Relaxed structures: ScBiFe2O6

In ScBiFe2O6, every Fe atom was replaced by Ti or Mn. Each began in the structure of ScBiFe2O6, and the atoms and the lattice relaxed within its symmetry.

ScBiTi2O6 (R3), spin-polarized, unstable to distortion according to a learned potential, relaxed in PBEsol (VASP):
{"group": "R3", "cell": {"a": 5.404, "c": 13.799}, "sites": [["Bi", "3a", 0, 0, 0.4878], ["O", "9b", 0.0443, 0.3457, 0.2893], ["O", "9b", 0.0969, 0.7465, 0.7864], ["Sc", "3a", 0, 0, 0.0074], ["Ti", "3a", 0, 0, 0.2191], ["Ti", "3a", 0, 0, 0.7127]]}

ScBiMn2O6 (R3), spin-polarized, relaxed in PBEsol (VASP):
{"group": "R3", "cell": {"a": 5.334, "c": 13.823}, "sites": [["Bi", "3a", 0, 0, 0.5079], ["Mn", "3a", 0, 0, 0.2878], ["Mn", "3a", 0, 0, 0.7812], ["O", "9b", 0.0114, 0.5784, 0.5483], ["O", "9b", 0.0224, 0.3845, 0.0437], ["Sc", "3a", 0, 0, 0.9932]]}
